Relaxed structures: C4H6

Biaxial strain was applied to C4H6 in the (001) plane. Positive strain is tensile. The atoms and the rest of the lattice relaxed, so that the only stress is the imposed one.

C4H6 (C2/m), relaxed in LDA (SIESTA):
{"group": "C2/m", "cell": {"a": 7.306, "b": 5.78, "c": 3.737, "beta": 104.69}, "sites": [["C", "4i", 0.0839, 0, 0.092], ["C", "4i", 0.2188, 0.5, 0.6955], ["H", "4i", 0.2086, 0.5, 0.3899], ["H", "8j", 0.1414, 0.342, 0.7582]]}

C4H6 (C2/m), -0.75% biaxial strain in the (001) plane, relaxed in r2SCAN+D3(BJ) (our DFT code) (doubtful):
{"group": "C2/m", "cell": {"a": 7.262, "b": 6.148, "c": 3.973, "beta": 103.83}, "sites": [["C", "4i", 0.0801, 0, 0.0885], ["C", "4i", 0.226, 0.5, 0.7051], ["H", "4i", 0.2221, 0.5, 0.4288], ["H", "8j", 0.1489, 0.3564, 0.7588]]}

C4H6 (C2/m), -0.75% biaxial strain in the (001) plane, relaxed in rVV10 (our DFT code):
{"group": "C2/m", "cell": {"a": 7.08, "b": 6.228, "c": 4.054, "beta": 100.91}, "sites": [["C", "4i", 0.0804, 0, 0.0853], ["C", "4i", 0.2255, 0.5, 0.7131], ["H", "4i", 0.2302, 0.5, 0.4436], ["H", "8j", 0.1443, 0.3573, 0.7654]]}

C4H6 (C2/m), -0.75% biaxial strain in the (001) plane, relaxed in LDA (SIESTA):
{"group": "C2/m", "cell": {"a": 7.261, "b": 5.732, "c": 3.756, "beta": 104.39}, "sites": [["C", "4i", 0.084, 0, 0.0922], ["C", "4i", 0.2182, 0.5, 0.696], ["H", "4i", 0.2091, 0.5, 0.3925], ["H", "8j", 0.1401, 0.3407, 0.7583]]}

C4H6 (C2/m), -1.5% biaxial strain in the (001) plane, relaxed in r2SCAN+D3(BJ) (our DFT code) (doubtful):
{"group": "C2/m", "cell": {"a": 7.206, "b": 6.101, "c": 3.996, "beta": 103.42}, "sites": [["C", "4i", 0.0802, 0, 0.0884], ["C", "4i", 0.2254, 0.5, 0.7059], ["H", "4i", 0.2231, 0.5, 0.4318], ["H", "8j", 0.1475, 0.3554, 0.7589]]}

C4H6 (C2/m), -1.5% biaxial strain in the (001) plane, relaxed in rVV10 (our DFT code):
{"group": "C2/m", "cell": {"a": 7.026, "b": 6.181, "c": 4.093, "beta": 100.54}, "sites": [["C", "4i", 0.0804, 0, 0.0853], ["C", "4i", 0.2253, 0.5, 0.7133], ["H", "4i", 0.2321, 0.5, 0.4471], ["H", "8j", 0.1431, 0.3562, 0.7642]]}

C4H6 (C2/m), -1.5% biaxial strain in the (001) plane, relaxed in LDA (SIESTA):
{"group": "C2/m", "cell": {"a": 7.205, "b": 5.689, "c": 3.777, "beta": 103.97}, "sites": [["C", "4i", 0.0841, 0, 0.0924], ["C", "4i", 0.2177, 0.5, 0.6963], ["H", "4i", 0.2101, 0.5, 0.3953], ["H", "8j", 0.1387, 0.3396, 0.7582]]}

C4H6 (C2/m), -2.25% biaxial strain in the (001) plane, relaxed in r2SCAN+D3(BJ) (our DFT code) (doubtful):
{"group": "C2/m", "cell": {"a": 7.151, "b": 6.055, "c": 4.024, "beta": 103.03}, "sites": [["C", "4i", 0.0803, 0, 0.0883], ["C", "4i", 0.225, 0.5, 0.7066], ["H", "4i", 0.2243, 0.5, 0.4351], ["H", "8j", 0.1461, 0.3543, 0.7587]]}

C4H6 (C2/m), -2.25% biaxial strain in the (001) plane, relaxed in rVV10 (our DFT code):
{"group": "C2/m", "cell": {"a": 6.973, "b": 6.134, "c": 4.138, "beta": 100.2}, "sites": [["C", "4i", 0.0804, 0, 0.0854], ["C", "4i", 0.2253, 0.5, 0.7133], ["H", "4i", 0.2343, 0.5, 0.4507], ["H", "8j", 0.142, 0.3551, 0.7627]]}

C4H6 (C2/m), -2.25% biaxial strain in the (001) plane, relaxed in LDA (SIESTA):
{"group": "C2/m", "cell": {"a": 7.15, "b": 5.645, "c": 3.803, "beta": 103.55}, "sites": [["C", "4i", 0.0842, 0, 0.0927], ["C", "4i", 0.2173, 0.5, 0.6968], ["H", "4i", 0.2114, 0.5, 0.3986], ["H", "8j", 0.1374, 0.3384, 0.7579]]}

C4H6 (C2/m), -2.25% biaxial strain in the (001) plane, other dimensions held, relaxed in r2SCAN+D3(BJ) (our DFT code) (doubtful):
{"group": "C2/m", "cell": {"a": 7.153, "b": 6.055, "c": 3.947, "beta": 104.04}, "sites": [["C", "4i", 0.0812, 0, 0.0904], ["C", "4i", 0.2221, 0.5, 0.7005], ["H", "4i", 0.2183, 0.5, 0.4225], ["H", "8j", 0.144, 0.3543, 0.7542]]}

C4H6 (C2/m), -2.25% biaxial strain in the (001) plane, other dimensions held, relaxed in rVV10 (our DFT code):
{"group": "C2/m", "cell": {"a": 6.973, "b": 6.134, "c": 4.018, "beta": 101.01}, "sites": [["C", "4i", 0.0815, 0, 0.0869], ["C", "4i", 0.2217, 0.5, 0.7092], ["H", "4i", 0.2266, 0.5, 0.4374], ["H", "8j", 0.1394, 0.3551, 0.7618]]}

C4H6 (C2/m), -2.25% biaxial strain in the (001) plane, other dimensions held, relaxed in LDA (SIESTA):
{"group": "C2/m", "cell": {"a": 7.152, "b": 5.645, "c": 3.732, "beta": 104.57}, "sites": [["C", "4i", 0.085, 0, 0.0945], ["C", "4i", 0.2145, 0.5, 0.6913], ["H", "4i", 0.2051, 0.5, 0.386], ["H", "8j", 0.1355, 0.3383, 0.7541]]}
